Crystal record: ScBrI2 (C2/m)

This crystal was derived from AlBrI2 (P-1) by replacing Al by Sc.

HSE06+D3: hybrid DFT (VASP), gave the structure
r2SCAN+D3(BJ): meta-GGA DFT (our DFT code), relaxed for itself

Computing times, on virtual CPUs of a shared AMD EPYC server
Method | k-points | One run
HSE06+D3 (VASP) | 2×2×2 | not given
r2SCAN+D3(BJ) (our DFT code) | 4×4×4 | 65 s on 1 CPU
r2SCAN+D3(BJ)+SOC (our DFT code) | 4×4×4 | 56 s on 2 CPUs
DD-r2SCANH (our DFT code) | 2×2×2 | 54 s on 1 CPU
One run is the wall time to compute the 8-atom cell from scratch, at fixed geometry with those k-points, plus any analysis of its bands, orbitals and charges, which differs between methods. One run of DD-r2SCANH (our DFT code) leaves out the run for its permittivity. Semilocal runs correct the energies, forces and stresses of HSE06+D3 (VASP) for a coarse k-mesh, and a single run's time leaves them out.

An atom moved by 0.9 Å as the cell relaxed, so its bonds may not be those that it was built with. The cell's proportions changed by 74% as it relaxed. Spin-orbit coupling is left out of the properties listed below, though the crystal holds I. The formation energy's elemental references include the Br2 molecule and the I2 molecule. HSE06+D3 (VASP): In tests on layered crystals, this functional mostly had a layer's own lattice within 1%, but put the layers 2 to 3% too far apart. The HSE06+D3 k-mesh is coarse, which can put its gap about 0.1 eV off.

The crystal is monoclinic (C2/m). Its primitive cell in POSCAR format:
ScBrI2
1.0
8.8586 2.0179 0.0355
5.8787 6.9263 0.1301
4.6092 2.6838 5.9474
Sc Br I
2 2 4
Direct
0.9996 0.4996 0.2426
0.0004 0.5004 0.7574
0.143 0.643 0.7923
0.857 0.357 0.2077
0.1583 0.6583 0.2688
0.8417 0.3417 0.7312
0.4957 0.9957 0.2543
0.5043 0.0043 0.7457

At 0 K, HSE06+D3 finds no imaginary vibration at the zone centre, though BEEF-vdW in the program VASP finds it unstable, with imaginary vibration at the zone centre (down to 45i cm⁻¹).

Band gap (eV): HSE06+D3 gives 2.27, r2SCAN+D3(BJ) gives 1.57
Formation energy (eV/atom): r2SCAN+D3(BJ) gives −1.796
Volume per atom (Å³): HSE06+D3 gives 36.49, r2SCAN+D3(BJ) gives 35.17

In HSE06+D3 the gap is direct; the valence edge is mainly I p; the conduction edge is mainly Sc d. The machine-learned potential PET-OMAD-S+D3(BJ) disagrees on the volume per atom, giving 31.58 Å³. The hybrid DD-r2SCANH in our DFT code disagrees on the band gap, giving 2.89 eV.